Relaxed structures: CdHg3Zn4S8

One point defect at a time was put into CdHg3Zn4S8: S vacancy (site 6 of 8); Zn vacancy (site 4 of 4); Hg vacancy (site 1 of 3). The perfect cell has 48 atoms. Its lattice was held, and the atoms relaxed.

A neutral S vacancy (site 6 of 8) in CdHg3Zn4S8 (P3m1), 48-atom cell, relaxed in r2SCAN:
47
Lattice="5.9565 -3.439 0 -5.9565 -3.439 0 0 0 -26.4359" pbc="T T T"
Zn -0.057 -4.553 -26.175
Zn 3.908 -4.535 -26.174
Zn 1.909 -1.118 -26.174
S -0.083 -4.539 -23.85
S 3.882 -4.517 -23.848
S 1.881 -1.104 -23.848
Zn -2.08 -5.658 -23.112
Zn 1.906 -5.687 -23.14
Zn -0.112 -2.249 -23.112
S 1.89 -5.678 -20.83
S -2.107 -5.586 -20.796
S -0.188 -2.262 -20.796
Hg 1.868 -3.366 -19.802
Hg 5.834 -3.376 -19.802
Hg -2.168 -3.335 -19.532
S -0.162 -6.778 -17.26
S 1.818 -3.35 -17.26
S -2.224 -3.302 -17.028
Zn -0.131 -2.169 -16.602
Zn 3.798 -2.242 -16.602
Zn 1.659 -5.544 -16.131
S -1.922 -5.736 -14.245
S 0.034 -2.347 -14.245
Zn 0.575 -4.918 -13.986
Zn 2.022 -1.813 -13.315
Zn -1.39 -0.846 -13.315
S 0.412 -4.824 -11.498
S 2.1 -1.284 -11.125
S -1.809 -1.178 -11.125
Hg -1.624 -3.649 -10.783
Hg 2.058 -3.599 -9.946
Hg -5.783 -3.423 -9.946
S -1.918 -3.479 -7.919
S -5.875 -3.468 -7.509
S 2.051 -3.496 -7.509
Hg -1.92 -5.592 -6.569
Hg -0.089 -2.42 -6.569
Hg -3.742 -2.426 -6.52
S -1.984 -5.712 -4.048
S -3.947 -2.307 -4.022
S -0.017 -2.305 -4.048
Cd -1.976 -3.446 -2.955
Cd 1.986 -3.433 -3.035
Cd -0.006 -0.005 -3.035
S 1.924 -3.405 -0.497
S 5.895 -3.404 -0.497
S -2.048 -3.404 -0.443

A neutral S vacancy (site 6 of 8) in CdHg3Zn4S8 (P3m1), 48-atom cell, relaxed in PBEsol:
47
Lattice="5.9186 -3.4171 0 -5.9186 -3.4171 0 0 0 -26.1801" pbc="T T T"
Zn -0.052 -4.527 -25.933
Zn 3.889 -4.51 -25.932
Zn 1.904 -1.114 -25.932
S -0.079 -4.511 -23.618
S 3.862 -4.491 -23.615
S 1.874 -1.1 -23.615
Zn 1.897 -5.652 -22.92
Zn -2.063 -5.626 -22.889
Zn -0.106 -2.236 -22.889
S -2.089 -5.555 -20.583
S 1.879 -5.642 -20.62
S -0.18 -2.249 -20.583
Hg 5.801 -3.357 -19.606
Hg 1.861 -3.347 -19.606
Hg -2.15 -3.316 -19.353
S -0.15 -6.735 -17.087
S 1.811 -3.338 -17.087
S -2.211 -3.281 -16.862
Zn -0.128 -2.159 -16.442
Zn 3.778 -2.228 -16.442
Zn 1.66 -5.516 -15.971
S -1.887 -5.7 -14.104
S 0.046 -2.352 -14.104
Zn 0.541 -4.869 -13.842
Zn 2.026 -1.773 -13.191
Zn -1.398 -0.869 -13.191
S 0.349 -4.759 -11.379
S -1.83 -1.189 -11.011
S 2.087 -1.239 -11.011
Hg -1.624 -3.62 -10.443
Hg 2.028 -3.542 -9.919
Hg -5.783 -3.403 -9.919
S -1.896 -3.462 -7.788
S -5.844 -3.453 -7.477
S 2.041 -3.465 -7.477
Hg -1.902 -5.609 -6.506
Hg -3.774 -2.378 -6.494
Hg -0.04 -2.384 -6.506
S -1.967 -5.682 -4.009
S -3.918 -2.295 -4.003
S -0.009 -2.291 -4.009
Cd 1.977 -3.421 -3.012
Cd 0.005 -0.003 -3.012
Cd -1.964 -3.423 -2.945
S 1.917 -3.387 -0.497
S 5.864 -3.385 -0.497
S -2.03 -3.385 -0.45

A neutral Zn vacancy (site 4 of 4) in CdHg3Zn4S8 (P3m1), 48-atom cell, spin-polarized, relaxed in r2SCAN:
{"group": "P31m", "cell": {"a": 6.878, "c": 26.436}, "sites": [["Cd", "3c", 0, 0.6669, 0.114], ["Hg", "3c", 0, 0.3339, 0.2484], ["Hg", "3c", 0, 0.6676, 0.7445], ["Hg", "3c", 0, 0.6878, 0.3865], ["S", "1a", 0, 0, 0.4334], ["S", "1a", 0, 0, 0.9021], ["S", "2b", "1/3", "2/3", 0.4208], ["S", "2b", "1/3", "2/3", 0.9022], ["S", "3c", 0, 0.3336, 0.1527], ["S", "3c", 0, 0.3341, 0.7871], ["S", "3c", 0, 0.3483, 0.5346], ["S", "3c", 0, 0.6667, 0.018], ["S", "3c", 0, 0.6679, 0.2897], ["S", "3c", 0, 0.6682, 0.65], ["Zn", "1a", 0, 0, 0.9902], ["Zn", "2b", "1/3", "2/3", 0.5112], ["Zn", "2b", "1/3", "2/3", 0.9903], ["Zn", "3c", 0, 0.3332, 0.6209], ["Zn", "3c", 0, 0.3335, 0.8748]]}

A neutral Zn vacancy (site 4 of 4) in CdHg3Zn4S8 (P3m1), 48-atom cell, spin-polarized, relaxed in PBEsol:
{"group": "P31m", "cell": {"a": 6.834, "c": 26.18}, "sites": [["Cd", "3c", 0, 0.6669, 0.1145], ["Hg", "3c", 0, 0.3352, 0.2491], ["Hg", "3c", 0, 0.6674, 0.7442], ["Hg", "3c", 0, 0.69, 0.3872], ["S", "1a", 0, 0, 0.4358], ["S", "1a", 0, 0, 0.9018], ["S", "2b", "1/3", "2/3", 0.4205], ["S", "2b", "1/3", "2/3", 0.9019], ["S", "3c", 0, 0.3337, 0.1533], ["S", "3c", 0, 0.334, 0.7863], ["S", "3c", 0, 0.3439, 0.5333], ["S", "3c", 0, 0.6668, 0.0183], ["S", "3c", 0, 0.6679, 0.6494], ["S", "3c", 0, 0.669, 0.2902], ["Zn", "1a", 0, 0, 0.9906], ["Zn", "2b", "1/3", "2/3", 0.5111], ["Zn", "2b", "1/3", "2/3", 0.9907], ["Zn", "3c", 0, 0.3332, 0.6202], ["Zn", "3c", 0, 0.3334, 0.8746]]}

A neutral Hg vacancy (site 1 of 3) in CdHg3Zn4S8 (P3m1), 48-atom cell, spin-polarized, relaxed in r2SCAN:
{"group": "P31m", "cell": {"a": 6.878, "c": 26.436}, "sites": [["Cd", "3c", 0, 0.319, 0.1176], ["Hg", "2b", "1/3", "2/3", 0.252], ["Hg", "3c", 0, 0.3332, 0.7473], ["Hg", "3c", 0, 0.3391, 0.3747], ["S", "1a", 0, 0, 0.1604], ["S", "1a", 0, 0, 0.535], ["S", "1a", 0, 0, 0.7887], ["S", "2b", "1/3", "2/3", 0.1539], ["S", "2b", "1/3", "2/3", 0.5354], ["S", "2b", "1/3", "2/3", 0.7886], ["S", "3c", 0, 0.2981, 0.2828], ["S", "3c", 0, 0.3332, 0.6512], ["S", "3c", 0, 0.3335, 0.0201], ["S", "3c", 0, 0.6666, 0.9038], ["S", "3c", 0, 0.6672, 0.4197], ["Zn", "1a", 0, 0, 0.6235], ["Zn", "1a", 0, 0, 0.8777], ["Zn", "2b", "1/3", "2/3", 0.6238], ["Zn", "2b", "1/3", "2/3", 0.8776], ["Zn", "3c", 0, 0.6657, 0.5075], ["Zn", "3c", 0, 0.6669, 0.9934]]}

A neutral Hg vacancy (site 1 of 3) in CdHg3Zn4S8 (P3m1), 48-atom cell, spin-polarized, relaxed in PBEsol:
{"group": "P31m", "cell": {"a": 6.834, "c": 26.18}, "sites": [["Cd", "3c", 0, 0.3186, 0.1182], ["Hg", "2b", "1/3", "2/3", 0.2527], ["Hg", "3c", 0, 0.3332, 0.7474], ["Hg", "3c", 0, 0.3371, 0.3745], ["S", "1a", 0, 0, 0.1616], ["S", "1a", 0, 0, 0.5344], ["S", "1a", 0, 0, 0.7884], ["S", "2b", "1/3", "2/3", 0.1542], ["S", "2b", "1/3", "2/3", 0.5349], ["S", "2b", "1/3", "2/3", 0.7883], ["S", "3c", 0, 0.2952, 0.2821], ["S", "3c", 0, 0.3331, 0.6512], ["S", "3c", 0, 0.3333, 0.0206], ["S", "3c", 0, 0.6663, 0.4187], ["S", "3c", 0, 0.6666, 0.904], ["Zn", "1a", 0, 0, 0.6234], ["Zn", "1a", 0, 0, 0.8778], ["Zn", "2b", "1/3", "2/3", 0.6238], ["Zn", "2b", "1/3", "2/3", 0.8777], ["Zn", "3c", 0, 0.6656, 0.507], ["Zn", "3c", 0, 0.6669, 0.994]]}
